BaSmMn4O7 (P1)

The starting structure is that of BaHoFe4O7 (I-4), with Ho replaced by Sm, and Fe replaced by Mn.

VASP relaxed the atoms and the lattice in PBE+U, with PBE PAW potentials (O, Mn_pv, Ba_sv_GW, Sm_3), a 520 eV cutoff, Gaussian smearing of 0.05 eV, U = 3.9 eV on Mn d and 5×5×5 k-points along the computed cell's own vectors. r2SCAN was run once at that geometry, with no U, from the same starting spins. The spins are collinear and spin–orbit coupling is left out, so no moment has an orbital part. An atom's moment is the part within a sphere round it, so the atoms' moments needn't add up to the cell's. In a test, such moments on V to Ni lay typically 0.2 to 0.4 μB from measured ordered moments. In a test, a search of spin orders like the one below ended with antiparallel spins for three in four known antiferromagnets, and with parallel ones for seven in eight ferromagnets.

Computing times, on virtual CPUs of a shared Intel Xeon server
Method | k-points | Work | Runs | Total CPU time
PBE+U (VASP) | 5×5×5 | 1 cell of 13 atoms, relaxed | 27 | 20 h
r2SCAN (VASP) | 5×5×5 | 1 cell of 13 atoms, fixed geometry | 1 | 97 min
A total includes any relaxation, mostly from another method's geometry, and further runs for band edges, spin states, other properties or references, whose cells and meshes can differ.

The 4f electrons of Sm are frozen in the core, as in Sm³⁺, so no computed moment includes theirs. By Hund's rules the free ion has 0.71 μB, from spin and orbit together, and a crystal's field can lower that. The PBE+U formation energy is against the pure elements, each relaxed by the same method but with no U on Mn. It includes the fitted corrections of Wang et al. (2021) that the Materials Project uses: −0.687 eV for each O and −1.668 eV for each Mn. In a test on known compounds, such values lay typically 0.05 eV per atom from measured enthalpies, and over 0.18 in one case of ten. It doesn't show whether the crystal is stable against other compounds.

The crystal is triclinic (P1). Its 13-atom cell in POSCAR format:
BaSmMn4O7
1.0
-3.1827 3.2335 4.7015
3.1944 -3.1724 4.6678
3.2684 3.258 -4.6598
O Mn Ba Sm
7 4 1 1
Direct
0.2323 0.7142 0.9633
0.8562 0.3609 0.1108
0.2716 0.1735 0.4865
0.669 0.7792 0.4896
0.6755 0.7801 0.9598
0.2721 0.1806 0.9667
0.7572 0.235 0.4961
0.6389 0.393 0.2615
0.1393 0.3365 0.7401
0.5811 0.8741 0.2258
0.6393 0.3934 0.7731
0.2675 0.767 0.5199
0.0001 0.0123 0.0068

Spin moments in μB, without the 4f electrons of Sm, in the same order of atoms:
PBE+U: 0.04 0.00 0.06 0.00 0.01 0.00 0.02 −4.49 4.48 −3.78 4.52 0.00 0.01
r2SCAN: 0.02 0.00 0.11 −0.05 −0.01 0.00 0.02 −4.33 4.32 −3.60 4.38 0.00 0.01

Net spin moment of the 13-atom cell, without the 4f electrons of Sm: PBE+U gives 1.00 μB, r2SCAN gives 0.98 μB
Formation energy: PBE+U gives −2.487 eV/atom
Volume: PBE+U gives 15.11 Å³ per atom

In PBE+U the state given has antiparallel spins that don't cancel, and a gap at the computed k-points. Its spins started with sizes of 5 μB on Mn. The crystal was first relaxed from a start with parallel spins, and two other patterns of signs were then tried at that geometry. The lower lay 30 meV per atom of Mn below the first state, so it was relaxed in its turn and is the one given. The first had parallel spins, with a net moment of 19.00 μB for this cell. An order that wasn't tried may lie lower. The relaxation kept the symmetry of the atoms and their starting spins. Any distortions of under 0.02 Å were then averaged out. The crystal started in the space group I-4 and ended in P1. That change may belong to this one state at 0 K, and need not be seen in a sample.